Crystal record: MgZr3Pt2CuAl2 (Amm2)

MgZr3Pt2CuAl2 was modelled from MgZr3Pt2PdAl2 (Amm2) by replacing Pd by Cu.

How was it computed?
Structure relaxed by r2SCAN in our DFT code. Relaxed separately: the hybrid HSE06 (our DFT code) and PBEsol (our DFT code).

Computing times, on virtual CPUs of a shared AMD EPYC server
Method | k-points | One run
r2SCAN (our DFT code) | 9×5×5 | 86 s on 1 CPU
r2SCAN (VASP) | 9×5×5 | not given
PBEsol (our DFT code) | 9×5×5 | 55 s on 1 CPU
r2SCAN+SOC (our DFT code) | 9×5×5 | 3.5 min on 4 CPUs
TM (VASP) | 9×5×5 | not given
HSE06 (our DFT code) | 9×5×5 | 60 s on 6 CPUs
HSEsol (our DFT code) | 9×5×5 | 69 s on 6 CPUs
One run is the wall time to compute the 9-atom cell from scratch, at fixed geometry with those k-points, plus any analysis of its bands, orbitals and charges, which differs between methods.

HSE06 tends to make a metal's bands too wide and its moments too large, so a GGA is often nearer to measurement. The density of states is a broadened average over interpolated bands, and can be 20% or more from the value at the Fermi level itself.

What does the calculation predict?
Formation energy (eV/atom): r2SCAN gives −0.801, HSE06 gives −0.828, PBEsol gives −0.735
Volume per atom (Å³): r2SCAN gives 17.76, HSE06 gives 17.73, PBEsol gives 17.43
Bulk modulus (GPa): PBEsol gives 142
Density of states at E_F (states/eV per atom): r2SCAN gives 0.34, HSE06 gives 0.26, PBEsol gives 0.41
Shear modulus (GPa): PBEsol gives 64
Debye temperature from elasticity (K): PBEsol gives 352

It has no band gap in r2SCAN. It has none in HSE06 or HSEsol either. The force field EAM has no result, as it relaxes the crystal to another structure.

What is known of its stability?
At 0 K, PBEsol finds no imaginary vibration at the zone centre, though the machine-learned potential PET-OMat-S finds it unstable, with imaginary vibration in a supercell of 18 atoms (down to 32i cm⁻¹).

Where are the atoms?
The crystal is orthorhombic (Amm2). Its primitive cell in POSCAR format:
MgZr3Pt2CuAl2
1.0
3.5599 0 0
0 6.2325 3.603
0 -6.2325 3.603
Mg Al Zr Cu Pt
1 2 3 1 2
Direct
0 0.9928 0.9928
0 0.7456 0.4974
0 0.4974 0.7456
0.5 0.3461 0.3461
0.5 0.1526 0.7442
0.5 0.7442 0.1526
0.5 0.7341 0.7341
0 0.4165 0.0796
0 0.0796 0.4165